Relaxed structures: Bi2SbTe2S

In Bi2SbTe2S, every Bi atom was replaced by As or Y. Each began in the structure of Bi2SbTe2S, and the atoms and the lattice relaxed within its symmetry.

Bi2SbTe2S (P-3m1), unstable to distortion according to a learned potential, relaxed in PBE (Quantum ESPRESSO):
{"group": "P-3m1", "cell": {"a": 4.654, "c": 9.638}, "sites": [["Bi", "2d", "1/3", "2/3", 0.8631], ["S", "1a", 0, 0, 0], ["Sb", "1b", 0, 0, 0.5], ["Te", "2d", "1/3", "2/3", 0.3262]]}

Bi2SbTe2S (P-3m1), unstable to distortion according to a learned potential, relaxed in LDA (CP2K):
{"group": "P-3m1", "cell": {"a": 4.568, "c": 9.468}, "sites": [["Bi", "2d", "1/3", "2/3", 0.8621], ["S", "1a", 0, 0, 0], ["Sb", "1b", 0, 0, 0.5], ["Te", "2d", "1/3", "2/3", 0.3253]]}

As2SbTe2S (P-3m1), unstable to distortion according to a learned potential, relaxed in PBE (Quantum ESPRESSO):
{"group": "P-3m1", "cell": {"a": 3.835, "c": 11.907}, "sites": [["As", "2d", "1/3", "2/3", 0.8624], ["S", "1a", 0, 0, 0], ["Sb", "1b", 0, 0, 0.5], ["Te", "2d", "1/3", "2/3", 0.2859]]}

As2SbTe2S (P-3m1), unstable to distortion according to a learned potential, relaxed in LDA (CP2K):
{"group": "P-3m1", "cell": {"a": 3.775, "c": 11.646}, "sites": [["As", "2d", "1/3", "2/3", 0.8641], ["S", "1a", 0, 0, 0], ["Sb", "1b", 0, 0, 0.5], ["Te", "2d", "1/3", "2/3", 0.2863]]}

Y2SbTe2S (P-3m1), unstable to distortion according to a learned potential, relaxed in PBE (Quantum ESPRESSO):
{"group": "P-3m1", "cell": {"a": 3.977, "c": 12.167}, "sites": [["S", "1a", 0, 0, 0], ["Sb", "1b", 0, 0, 0.5], ["Te", "2d", "1/3", "2/3", 0.2949], ["Y", "2d", "1/3", "2/3", 0.8711]]}

Y2SbTe2S (P-3m1), unstable to distortion according to a learned potential, relaxed in LDA (CP2K):
{"group": "P-3m1", "cell": {"a": 3.889, "c": 11.855}, "sites": [["S", "1a", 0, 0, 0], ["Sb", "1b", 0, 0, 0.5], ["Te", "2d", "1/3", "2/3", 0.2962], ["Y", "2d", "1/3", "2/3", 0.8727]]}
